Trigonal In2ZrH6 from first principles

In2ZrH6 was derived from In2ZrF6 (P-3m1) by replacing F by H.

We optimised the atoms and lattice with plane-wave r2SCAN+rVV10 in our DFT code, keeping the symmetry. For comparison we relaxed it with rVV10 (our DFT code).

Computing times, on virtual CPUs of a shared AMD EPYC server
Method | k-points | One run
r2SCAN+rVV10 (our DFT code) | 6×6×7 | 15 s on 1 CPU
rVV10 (our DFT code) | 6×6×7 | 11 s on 1 CPU
MS2 (GPAW) | 6×6×7 | not given
HSE06 (VASP) | 3×3×4 | not given
One run is the wall time to compute the 9-atom cell from scratch, at fixed geometry with those k-points, plus any analysis of its bands, orbitals and charges, which differs between methods.

A machine-learned potential finds that this structure, once disturbed, distorts and gains at least 208 meV per atom. The density of states is a broadened average over interpolated bands, and can be 20% or more from the value at the Fermi level itself.

data_In2ZrH6
_symmetry_space_group_name_H-M 'P-3m1'
_symmetry_Int_Tables_number 164
_cell_length_a 5.643
_cell_length_b 5.643
_cell_length_c 3.407
_cell_angle_alpha 90
_cell_angle_beta 90
_cell_angle_gamma 120
loop_
_atom_site_label
_atom_site_fract_x
_atom_site_fract_y
_atom_site_fract_z
H1 0.3818 0.1909 0.2511
Zr1 0 0 0
In1 0.3333 0.6667 0.1997

Formation energy (eV/atom): r2SCAN+rVV10 gives 0.188, rVV10 gives 0.221
Volume per atom (Å³): r2SCAN+rVV10 gives 10.44, rVV10 gives 11.56
Density of states at E_F (states/eV per atom): r2SCAN+rVV10 gives 0.19, rVV10 gives 0.31
Highest phonon at Γ (cm⁻¹): r2SCAN+rVV10 gives 1368

It has no band gap in r2SCAN+rVV10. With 8×8×9 k-points in place of 6×6×7, r2SCAN+rVV10 gives a density of states at E_F of 0.24 states/eV per atom. LDA in the program GPAW has no result, as it relaxes the crystal to another structure. Local-orbital LDA in the program SIESTA has no result, as it relaxes the crystal to another structure.

At 0 K, r2SCAN+rVV10 finds it unstable, with imaginary vibration at the zone centre (down to 207i cm⁻¹). In r2SCAN+rVV10 it is unstable against its elements.